Magnetic moments of Ca2MnP2O9 (C2/c)

The starting structure is that of Sr2VP2O9 (Cc), with V replaced by Mn, and Sr replaced by Ca.

Method
VASP relaxed the atoms and the lattice in PBE+U, with PBE PAW potentials (O, P, Ca_pv, Mn_pv), a 520 eV cutoff, Gaussian smearing of 0.05 eV, U = 3.9 eV on Mn d and 4×4×4 k-points along the computed cell's own vectors. r2SCAN was run once at that geometry, with no U, from the same starting spins. The spins are collinear and spin–orbit coupling is left out, so no moment has an orbital part. An atom's moment is the part within a sphere round it, so the atoms' moments needn't add up to the cell's. In a test, such moments on V to Ni lay typically 0.2 to 0.4 μB from measured ordered moments. In a test, a search of spin orders like the one below ended with antiparallel spins for three in four known antiferromagnets, and with parallel ones for seven in eight ferromagnets.

Computing times, on virtual CPUs of a shared Intel Xeon server
Method | k-points | Work | Runs | Total CPU time
PBE+U (VASP) | 4×4×4 | 1 cell of 28 atoms, relaxed | 3 | 2.4 h
r2SCAN (VASP) | 4×4×4 | 1 cell of 28 atoms, fixed geometry | 1 | 97 min
A total includes any relaxation, mostly from another method's geometry, and further runs for band edges, spin states, other properties or references, whose cells and meshes can differ.

The PBE+U formation energy is against the pure elements, each relaxed by the same method but with no U on Mn. It includes the fitted corrections of Wang et al. (2021) that the Materials Project uses: −0.687 eV for each O and −1.668 eV for each Mn. In a test on known compounds, such values lay typically 0.05 eV per atom from measured enthalpies, and over 0.18 in one case of ten. It doesn't show whether the crystal is stable against other compounds.

Results
Net spin moment of the 28-atom cell: PBE+U gives 6.00 μB, r2SCAN gives 5.99 μB
Formation energy: PBE+U gives −2.880 eV/atom
Volume: PBE+U gives 11.38 Å³ per atom

In PBE+U the state given has parallel spins, and a gap at the computed k-points. Its spins started with sizes of 5 μB on Mn. The crystal was first relaxed from a start with parallel spins, and one other pattern of signs was then tried at that geometry. The first state is the one given. The other had antiparallel spins that cancel, and lay within 1 meV per atom of Mn of it, above or below. So small a difference leaves the true order open. The relaxation kept the symmetry of the atoms and their starting spins. Any distortions of under 0.02 Å were then averaged out. The crystal started in the space group Cc and ended in C2/c.

Structure
The crystal is monoclinic, C2/c (No. 15), with a = 7.134 Å, b = 15.419 Å, c = 6.717 Å, β = 120.4°. These and the sites are of the conventional cell, and the computed one has 28 atoms.

Element | Site | Position | Spin moment in PBE+U (μB) | Spin moment in r2SCAN (μB)
O | 8f | 0.1706, 0.0197, 0.2392 | −0.01 | 0.00
O | 8f | 0.3824, 0.1042, 0.0340 | 0.00 | 0.00
O | 8f | 0.1168, 0.1360, 0.4704 | −0.03 | −0.01
O | 8f | 0.3394, 0.2261, 0.2710 | −0.04 | −0.01
O | 4e | 0, 0.2988, 1/4 | 0.00 | 0.11
P | 4e | 0, 0.0754, 1/4 | 0.00 | 0.00
P | 4e | 0, 0.6616, 1/4 | 0.00 | 0.00
Ca | 4e | 0, 0.4540, 1/4 | 0.00 | 0.01
Ca | 4e | 0, 0.1247, 3/4 | 0.00 | 0.00
Mn | 4d | 1/4, 3/4, 0 | 3.11 | 2.85